Relaxed structures: SrRuAgP

Films of SrRuAgP with (100) faces were cut to different thicknesses. Each has the bulk's composition, and bare surfaces. Indices refer to the conventional cell of the ordered crystal (P4/nmm). The in-plane lattice was held at the bulk's, and all atoms relaxed.

SrRuAgP (P4/nmm), relaxed in PBEsol (GPAW):
{"group": "P4/nmm", "origin": 2, "cell": {"a": 3.968, "c": 10.773}, "sites": [["Ag", "2b", 0.25, 0.75, 0.5], ["P", "2c", 0.25, 0.25, 0.1105], ["Ru", "2a", 0.25, 0.75, 0], ["Sr", "2c", 0.25, 0.25, 0.7477]]}

The (100) surface of SrRuAgP (P4/nmm), 4.0 Å film, relaxed in r2SCAN (VASP):
8
Lattice="3.9978 0 0 0 10.912 0 0 0 14.9838" pbc="T T F"
P 0 0.9 6.311
Ag 1.999 5.78 6.629
Ru 1.999 10.831 6.553
Sr 0 8.303 6.74
Sr 1.999 2.609 8.244
Ru 0 0.081 8.431
Ag 0 5.132 8.355
P 1.999 10.012 8.673

The (100) surface of SrRuAgP (P4/nmm), 4.0 Å film, relaxed in PBEsol (GPAW):
8
Lattice="3.9676 0 0 0 10.7718 0 0 0 14.9838" pbc="T T F"
P 0 0.876 6.277
Ag 1.984 5.706 6.646
Ru 1.984 10.656 6.558
Sr 0 8.19 6.783
Sr 1.984 2.582 8.201
Ag 0 5.066 8.338
Ru 0 0.116 8.426
P 1.984 9.896 8.706

The (100) surface of SrRuAgP (P4/nmm), 6.0 Å film, relaxed in r2SCAN (VASP):
12
Lattice="3.9978 0 0 0 10.912 0 0 0 16.9675" pbc="T T F"
Sr 0 8.3 6.385
P 0 1.045 6.48
Ru 1.999 10.854 6.556
Ag 1.999 5.675 6.685
Sr 1.999 2.665 8.484
Ag 0 5.446 8.484
P 1.999 9.597 8.484
Ru 0 10.835 8.484
Ag 1.999 5.675 10.283
Ru 1.999 10.854 10.412
P 0 1.045 10.488
Sr 0 8.3 10.583

The (100) surface of SrRuAgP (P4/nmm), 6.0 Å film, relaxed in PBEsol (GPAW):
12
Lattice="3.9676 0 0 0 10.7718 0 0 0 16.9675" pbc="T T F"
Sr 0 8.19 6.39
P 0 1.05 6.478
Ru 1.984 10.705 6.563
Ag 1.984 5.604 6.714
Sr 1.984 2.637 8.484
Ag 0 5.393 8.484
P 1.984 9.436 8.484
Ru 0 10.697 8.484
Ag 1.984 5.604 10.253
Ru 1.984 10.705 10.405
P 0 1.05 10.489
Sr 0 8.19 10.577

The (100) surface of SrRuAgP (P4/nmm), 7.9 Å film, relaxed in r2SCAN (VASP):
16
Lattice="3.9978 0 0 0 10.912 0 0 0 18.9513" pbc="T T F"
P 0 0.858 6.383
Sr 0 8.233 6.471
Ru 1.999 10.705 6.548
Ag 1.999 5.662 6.76
Sr 1.999 2.64 8.139
Ru 0 10.825 8.494
Ag 0 5.464 8.556
P 1.999 9.629 8.592
P 0 1.283 10.359
Ag 1.999 5.448 10.396
Ru 1.999 0.086 10.457
Sr 0 8.272 10.812
Ag 0 5.25 12.191
Ru 0 0.207 12.403
Sr 1.999 2.679 12.48
P 1.999 10.054 12.568

The (100) surface of SrRuAgP (P4/nmm), 7.9 Å film, relaxed in PBEsol (GPAW):
16
Lattice="3.9676 0 0 0 10.7718 0 0 0 18.9513" pbc="T T F"
P 0 0.878 6.389
Sr 0 8.137 6.466
Ru 1.984 10.568 6.557
Ag 1.984 5.614 6.805
Sr 1.984 2.623 8.164
Ru 0 10.692 8.497
Ag 0 5.41 8.57
P 1.984 9.477 8.594
P 0 1.294 10.358
Ag 1.984 5.362 10.381
Ru 1.984 0.08 10.455
Sr 0 8.149 10.787
Ag 0 5.158 12.146
Ru 0 0.204 12.394
Sr 1.984 2.635 12.485
P 1.984 9.894 12.562
